Relaxed structures: PtV2S6

A uniaxial stress strained PtV2S6 along [010]. Positive strain is tensile. Indices refer to the conventional cell of the ordered crystal (C2/m). The atoms and the rest of the lattice relaxed, so that the only stress is the imposed one.

PtV2S6 (C2/m), -2% uniaxial strain along [010], relaxed in r2SCAN+D3(BJ):
{"group": "C2/m", "cell": {"a": 11.722, "b": 3.006, "c": 9.675, "beta": 115.18}, "sites": [["Pt", "2a", 0, 0, 0], ["S", "4i", 0.0115, 0, 0.2465], ["S", "4i", 0.1661, 0.5, 0.544], ["S", "4i", 0.2187, 0, 0.1339], ["V", "4i", 0.179, 0.5, 0.2944]]}

PtV2S6 (C2/m), -2% uniaxial strain along [010], relaxed in rVV10:
{"group": "C2/m", "cell": {"a": 11.881, "b": 3.049, "c": 9.866, "beta": 115.36}, "sites": [["Pt", "2a", 0, 0, 0], ["S", "4i", 0.0117, 0, 0.246], ["S", "4i", 0.1647, 0.5, 0.5434], ["S", "4i", 0.22, 0, 0.1352], ["V", "4i", 0.1796, 0.5, 0.2945]]}

PtV2S6 (C2/m), -1% uniaxial strain along [010], relaxed in r2SCAN+D3(BJ):
{"group": "C2/m", "cell": {"a": 11.707, "b": 3.037, "c": 9.649, "beta": 115.15}, "sites": [["Pt", "2a", 0, 0, 0], ["S", "4i", 0.0121, 0, 0.2473], ["S", "4i", 0.1667, 0.5, 0.5444], ["S", "4i", 0.2187, 0, 0.1338], ["V", "4i", 0.1791, 0.5, 0.2942]]}

PtV2S6 (C2/m), -1% uniaxial strain along [010], relaxed in rVV10:
{"group": "C2/m", "cell": {"a": 11.863, "b": 3.08, "c": 9.839, "beta": 115.32}, "sites": [["Pt", "2a", 0, 0, 0], ["S", "4i", 0.0122, 0, 0.2468], ["S", "4i", 0.1653, 0.5, 0.5437], ["S", "4i", 0.2201, 0, 0.1351], ["V", "4i", 0.1797, 0.5, 0.2943]]}

PtV2S6 (C2/m), +1% uniaxial strain along [010], relaxed in r2SCAN+D3(BJ):
{"group": "C2/m", "cell": {"a": 11.675, "b": 3.098, "c": 9.604, "beta": 115.12}, "sites": [["Pt", "2a", 0, 0, 0], ["S", "4i", 0.013, 0, 0.2485], ["S", "4i", 0.1677, 0.5, 0.5449], ["S", "4i", 0.2188, 0, 0.1336], ["V", "4i", 0.1794, 0.5, 0.2938]]}

PtV2S6 (C2/m), +1% uniaxial strain along [010], relaxed in rVV10:
{"group": "C2/m", "cell": {"a": 11.823, "b": 3.142, "c": 9.784, "beta": 115.21}, "sites": [["Pt", "2a", 0, 0, 0], ["S", "4i", 0.0131, 0, 0.2482], ["S", "4i", 0.1663, 0.5, 0.5444], ["S", "4i", 0.2202, 0, 0.1347], ["V", "4i", 0.18, 0.5, 0.2939]]}

PtV2S6 (C2/m), +2% uniaxial strain along [010], relaxed in r2SCAN+D3(BJ):
{"group": "C2/m", "cell": {"a": 11.658, "b": 3.129, "c": 9.586, "beta": 115.13}, "sites": [["Pt", "2a", 0, 0, 0], ["S", "4i", 0.0134, 0, 0.249], ["S", "4i", 0.1683, 0.5, 0.5453], ["S", "4i", 0.219, 0, 0.1336], ["V", "4i", 0.1796, 0.5, 0.2936]]}

PtV2S6 (C2/m), +2% uniaxial strain along [010], relaxed in rVV10:
{"group": "C2/m", "cell": {"a": 11.802, "b": 3.174, "c": 9.761, "beta": 115.18}, "sites": [["Pt", "2a", 0, 0, 0], ["S", "4i", 0.0136, 0, 0.2488], ["S", "4i", 0.1668, 0.5, 0.5447], ["S", "4i", 0.2203, 0, 0.1346], ["V", "4i", 0.1802, 0.5, 0.2937]]}

PtV2S6 (C2/m), +2% uniaxial strain along [010], other dimensions held, relaxed in r2SCAN+D3(BJ):
{"group": "C2/m", "cell": {"a": 11.694, "b": 3.129, "c": 9.625, "beta": 115.12}, "sites": [["Pt", "2a", 0, 0, 0], ["S", "4i", 0.0136, 0, 0.2483], ["S", "4i", 0.1686, 0.5, 0.5453], ["S", "4i", 0.2184, 0, 0.1341], ["V", "4i", 0.1796, 0.5, 0.2939]]}

PtV2S6 (C2/m), +2% uniaxial strain along [010], other dimensions held, relaxed in rVV10:
{"group": "C2/m", "cell": {"a": 11.836, "b": 3.174, "c": 9.81, "beta": 115.24}, "sites": [["Pt", "2a", 0, 0, 0], ["S", "4i", 0.0137, 0, 0.248], ["S", "4i", 0.167, 0.5, 0.5444], ["S", "4i", 0.22, 0, 0.1353], ["V", "4i", 0.1802, 0.5, 0.294]]}
